Crystal record: Cs2Sn2Cl3Br3 (Cm)

This crystal was built from Cs2Ge2Cl3Br3 (Cm; itself made from CsGeCl3 by substitution) by replacing Ge by Sn.

How was it computed?
Structure relaxed by LDA in the program VASP. Also run on that structure: the hybrid HSE06 (VASP).

Computing times, on virtual CPUs of a shared server
Method | k-points | One run
LDA (VASP) | 5×5×3 | 4 min on 1 CPU
r2SCAN (VASP) | 5×5×3 | 3.2 min on 6 CPUs
HSE06 (VASP) | 3×3×2 | 2.5 min on 4 CPUs
One run is the wall time to compute the 10-atom cell from scratch, at fixed geometry with those k-points, plus any analysis of its bands, orbitals and charges, which differs between methods.

A machine-learned potential finds that this structure, once disturbed, distorts and gains at least 16 meV per atom. The relaxed crystal lies within 0.1 Å of the higher symmetry P4mm. In a test of crystals so near a higher symmetry, about one in twenty had stopped over 1 meV per atom short of its minimum. The formation energy's elemental references include the Br2 molecule.

Where are the atoms?
The crystal is monoclinic (Cm). Its primitive cell in extended XYZ format, in Å:
10
Lattice="-0.0009 5.5471 0.0021 -5.5471 -0.0007 0.0021 0.0031 -0.0031 11.086" pbc="T T T"
Cl -0.051 2.822 2.639
Cl -2.822 0.05 2.639
Cl -2.811 2.811 11.057
Sn -2.822 2.821 2.643
Sn -2.82 2.819 8.35
Br -2.819 2.818 5.488
Br -0.046 2.823 8.372
Br -2.823 0.046 8.372
Cs -0.046 0.045 5.346
Cs -0.057 0.057 0.049

What is known of its stability?
At 0 K, LDA finds no imaginary vibration at the zone centre, though local-orbital LDA in the program SIESTA finds a vibration that is very soft or unstable.

What does the calculation predict?
Property | Method and value
Band gap (eV) | LDA gives 0.02, HSE06 gives 0.38
Formation energy (eV/atom) | LDA gives −1.534
Volume per atom (Å³) | LDA gives 34.11
Bulk modulus (GPa) | LDA gives 28

The LDA gap is so narrow that the bands may be crossed or inverted. r2SCAN in the program VASP disagrees on the band gap, giving 0.93 eV. The machine-learned potential MACE-MPA-0 disagrees on the volume per atom, giving 39.11 Å³.

What has been measured?
The measured band gap is 2.26 eV (Karmakar et al., 2020; on samples of about this composition whose sites are disordered), while HSE06 gives 0.38 eV.